Orthorhombic Ru4Rh2CoNiAl8 from first principles

This crystal was modelled from Ru2RhNiAl4 (Cmmm; itself made from RuAl by substitution) by replacing 50% of the Ni by Co in an ordered pattern.

How was it computed?
Structure relaxed by PBEsol in the program VASP. Relaxed separately: the machine-learned potential PET-OMat-S.

Computing times, on virtual CPUs of a shared server
Method | k-points | One run
PBEsol (VASP) | 6×5×6 | 2.5 min on 6 CPUs
PET-OMat-S | n/a | under 1 s on 1 CPU
One run is the wall time to compute the 16-atom cell from scratch, at fixed geometry with those k-points, plus any analysis of its bands, orbitals and charges, which differs between methods.

The density of states is a broadened average over interpolated bands, and can be 20% or more from the value at the Fermi level itself. The properties listed below are for a state with no moment on Co or Ni.

Where are the atoms?
data_Ru4Rh2CoNiAl8
_symmetry_space_group_name_H-M 'Cmmm'
_symmetry_Int_Tables_number 65
_cell_length_a 5.898
_cell_length_b 11.72
_cell_length_c 5.924
_cell_angle_alpha 90
_cell_angle_beta 90
_cell_angle_gamma 90
loop_
_atom_site_label
_atom_site_fract_x
_atom_site_fract_y
_atom_site_fract_z
Al1 0.2457 0.1257 0.2517
Co1 0 0 0.5
Ni1 0 0 0
Ru1 0 0.2488 0.5
Ru2 0 0.2488 0
Rh1 0 0.5 0.5
Rh2 0 0.5 0

What does the calculation predict?
Property | Method and value
Formation energy (eV/atom) | PBEsol gives −0.772, PET-OMat-S gives −0.763
Volume per atom (Å³) | PBEsol gives 12.80, PET-OMat-S gives 13.18
Bulk modulus (GPa) | PET-OMat-S gives 183
Density of states within 0.4 eV of E_F (states/eV per atom) | PBEsol gives 0.44

It has no band gap in PBEsol.

What is known of its stability?
At 0 K, PET-OMat-S finds no imaginary vibration at the zone centre.